Relaxed structures: ZrPt2Se4Te2

In ZrPt2Se4Te2, every Zr atom was replaced by Ti or Hf. Each began in the structure of ZrPt2Se4Te2, and the atoms and the lattice relaxed within its symmetry.

ZrPt2Se4Te2 (Cm), relaxed in rev-vdW-DF2 (VASP):
{"group": "Cm", "cell": {"a": 19.13, "b": 3.824, "c": 5.94, "beta": 90.77}, "sites": [["Pt", "2a", 0.0098, 0, 0.9944], ["Pt", "2a", 0.3364, 0, 0.0167], ["Se", "2a", 0.0499, 0.5, 0.2592], ["Se", "2a", 0.1089, 0, 0.6789], ["Se", "2a", 0.2825, 0.5, 0.7813], ["Se", "2a", 0.4485, 0, 0.7853], ["Te", "2a", 0.2199, 0, 0.2639], ["Te", "2a", 0.3969, 0.5, 0.259], ["Zr", "2a", 0.1472, 0.5, 0.9611]]}

ZrPt2Se4Te2 (Cm), relaxed in BEEF-vdW (VASP):
{"group": "Cm", "cell": {"a": 19.379, "b": 3.849, "c": 6.418, "beta": 90.24}, "sites": [["Pt", "2a", 0.0088, 0, 0.0022], ["Pt", "2a", 0.3358, 0, 0.9835], ["Se", "2a", 0.0509, 0.5, 0.7603], ["Se", "2a", 0.1093, 0, 0.2987], ["Se", "2a", 0.2835, 0.5, 0.2024], ["Se", "2a", 0.4493, 0, 0.1981], ["Te", "2a", 0.2185, 0, 0.7537], ["Te", "2a", 0.3954, 0.5, 0.7598], ["Zr", "2a", 0.1485, 0.5, 0.0414]]}

TiPt2Se4Te2 (Cm), relaxed in rev-vdW-DF2 (VASP):
{"group": "Cm", "cell": {"a": 19.053, "b": 3.768, "c": 5.778, "beta": 90.51}, "sites": [["Pt", "2a", 0.0113, 0, 0.9945], ["Pt", "2a", 0.335, 0, 0.012], ["Se", "2a", 0.055, 0.5, 0.2614], ["Se", "2a", 0.1144, 0, 0.6925], ["Se", "2a", 0.2762, 0.5, 0.7803], ["Se", "2a", 0.4492, 0, 0.7773], ["Te", "2a", 0.2165, 0, 0.252], ["Te", "2a", 0.3967, 0.5, 0.2646], ["Ti", "2a", 0.1457, 0.5, 0.9654]]}

TiPt2Se4Te2 (Cm), relaxed in BEEF-vdW (VASP):
{"group": "Cm", "cell": {"a": 19.261, "b": 3.778, "c": 6.289, "beta": 90.28}, "sites": [["Pt", "2a", 0.0102, 0, 0.0037], ["Pt", "2a", 0.3343, 0, 0.9863], ["Se", "2a", 0.0561, 0.5, 0.761], ["Se", "2a", 0.1141, 0, 0.2858], ["Se", "2a", 0.277, 0.5, 0.2018], ["Se", "2a", 0.4494, 0, 0.2061], ["Te", "2a", 0.2156, 0, 0.7626], ["Te", "2a", 0.3961, 0.5, 0.7548], ["Ti", "2a", 0.1472, 0.5, 0.0378]]}

HfPt2Se4Te2 (Cm), relaxed in rev-vdW-DF2 (VASP):
{"group": "Cm", "cell": {"a": 19.125, "b": 3.819, "c": 5.956, "beta": 90.87}, "sites": [["Hf", "2a", 0.1487, 0.5, 0.9621], ["Pt", "2a", 0.0092, 0, 0.9943], ["Pt", "2a", 0.3359, 0, 0.0159], ["Se", "2a", 0.051, 0.5, 0.2553], ["Se", "2a", 0.1096, 0, 0.6857], ["Se", "2a", 0.2814, 0.5, 0.7819], ["Se", "2a", 0.448, 0, 0.7849], ["Te", "2a", 0.2195, 0, 0.2625], ["Te", "2a", 0.3968, 0.5, 0.2572]]}

HfPt2Se4Te2 (Cm), relaxed in BEEF-vdW (VASP):
{"group": "Cm", "cell": {"a": 19.386, "b": 3.845, "c": 6.469, "beta": 90.07}, "sites": [["Hf", "2a", 0.1509, 0.5, 0.9606], ["Pt", "2a", 0.0077, 0, 0.9976], ["Pt", "2a", 0.3352, 0, 0.0153], ["Se", "2a", 0.0521, 0.5, 0.2334], ["Se", "2a", 0.1097, 0, 0.7108], ["Se", "2a", 0.2824, 0.5, 0.7978], ["Se", "2a", 0.4484, 0, 0.8026], ["Te", "2a", 0.2184, 0, 0.245], ["Te", "2a", 0.3952, 0.5, 0.2369]]}

TiPt2Se4Te2 (Cm), held on the lattice of ZrPt2Se4Te2, relaxed in r2SCAN+D3(BJ) (VASP):
{"group": "Cm", "cell": {"a": 19.08, "b": 3.811, "c": 6.027, "beta": 90.81}, "sites": [["Pt", "2a", 0.0087, 0, 0.9957], ["Pt", "2a", 0.3348, 0, 0.014], ["Se", "2a", 0.0555, 0.5, 0.2394], ["Se", "2a", 0.1123, 0, 0.7107], ["Se", "2a", 0.278, 0.5, 0.7939], ["Se", "2a", 0.4484, 0, 0.7905], ["Te", "2a", 0.217, 0, 0.244], ["Te", "2a", 0.396, 0.5, 0.2489], ["Ti", "2a", 0.1492, 0.5, 0.9629]]}

TiPt2Se4Te2 (Cm), held on the lattice of ZrPt2Se4Te2, relaxed in rev-vdW-DF2 (VASP):
{"group": "Cm", "cell": {"a": 19.13, "b": 3.824, "c": 5.94, "beta": 90.78}, "sites": [["Pt", "2a", 0.0109, 0, 0.9945], ["Pt", "2a", 0.3349, 0, 0.0133], ["Se", "2a", 0.0553, 0.5, 0.2513], ["Se", "2a", 0.1141, 0, 0.7009], ["Se", "2a", 0.2766, 0.5, 0.7905], ["Se", "2a", 0.4491, 0, 0.785], ["Te", "2a", 0.2163, 0, 0.2455], ["Te", "2a", 0.3968, 0.5, 0.2549], ["Ti", "2a", 0.1459, 0.5, 0.964]]}

TiPt2Se4Te2 (Cm), held on the lattice of ZrPt2Se4Te2, relaxed in BEEF-vdW (VASP):
{"group": "Cm", "cell": {"a": 19.379, "b": 3.849, "c": 6.418, "beta": 90.22}, "sites": [["Pt", "2a", 0.0096, 0, 0.0033], ["Pt", "2a", 0.3343, 0, 0.9859], ["Se", "2a", 0.0558, 0.5, 0.7702], ["Se", "2a", 0.1144, 0, 0.277], ["Se", "2a", 0.2778, 0.5, 0.1936], ["Se", "2a", 0.4498, 0, 0.1989], ["Te", "2a", 0.2151, 0, 0.7694], ["Te", "2a", 0.3954, 0.5, 0.7634], ["Ti", "2a", 0.148, 0.5, 0.0381]]}
